Relaxed structures: LiBe2PbGe

Films of LiBe2PbGe with (100) faces were cut to different thicknesses. Each has the bulk's composition, and bare surfaces. Indices refer to the conventional cell of the ordered crystal (P4/nmm). The in-plane lattice was held at the bulk's, and all atoms relaxed.

The (100) surface of LiBe2PbGe (P4/nmm), 3.9 Å film, relaxed in PBE (GPAW):
10
Lattice="3.9161 0 0 0 11.1188 0 0 0 14.9631" pbc="T T F"
Ge 0 11.09 6.315
Be 1.958 1.232 6.597
Li 1.958 9.237 6.568
Pb 1.958 3.687 6.686
Be 0 5.139 7.403
Be 1.958 5.98 7.56
Pb 0 7.432 8.277
Li 0 1.882 8.395
Be 0 9.887 8.366
Ge 1.958 0.029 8.648

The (100) surface of LiBe2PbGe (P4/nmm), 5.9 Å film, relaxed in PBE (GPAW):
15
Lattice="3.9161 0 0 0 11.1188 0 0 0 16.9262" pbc="T T F"
Ge 0 0.045 6.266
Be 1.958 1.243 6.504
Li 1.958 9.193 6.635
Pb 1.958 3.752 6.662
Be 0 5.238 7.339
Ge 1.958 0.023 8.463
Li 0 2.016 8.463
Be 1.958 5.694 8.463
Pb 0 7.453 8.463
Be 0 9.877 8.463
Be 0 5.238 9.588
Pb 1.958 3.752 10.264
Li 1.958 9.193 10.291
Be 1.958 1.243 10.423
Ge 0 0.045 10.661

The (100) surface of LiBe2PbGe (P4/nmm), 7.9 Å film, relaxed in PBE (GPAW):
20
Lattice="3.9161 0 0 0 11.1188 0 0 0 18.8893" pbc="T T F"
Ge 0 0.033 6.165
Li 1.958 9.391 6.428
Be 1.958 1.238 6.497
Pb 1.958 3.765 6.776
Be 0 4.813 8.088
Be 0 9.859 8.325
Ge 1.958 0.014 8.442
Li 0 1.957 8.35
Be 1.958 5.653 8.405
Pb 0 7.372 8.611
Pb 1.958 3.747 10.278
Ge 0 11.105 10.447
Be 0 5.466 10.484
Li 1.958 9.162 10.539
Be 1.958 1.26 10.564
Be 1.958 6.305 10.802
Pb 0 7.354 12.113
Be 0 9.881 12.393
Li 0 1.728 12.461
Ge 1.958 11.085 12.724
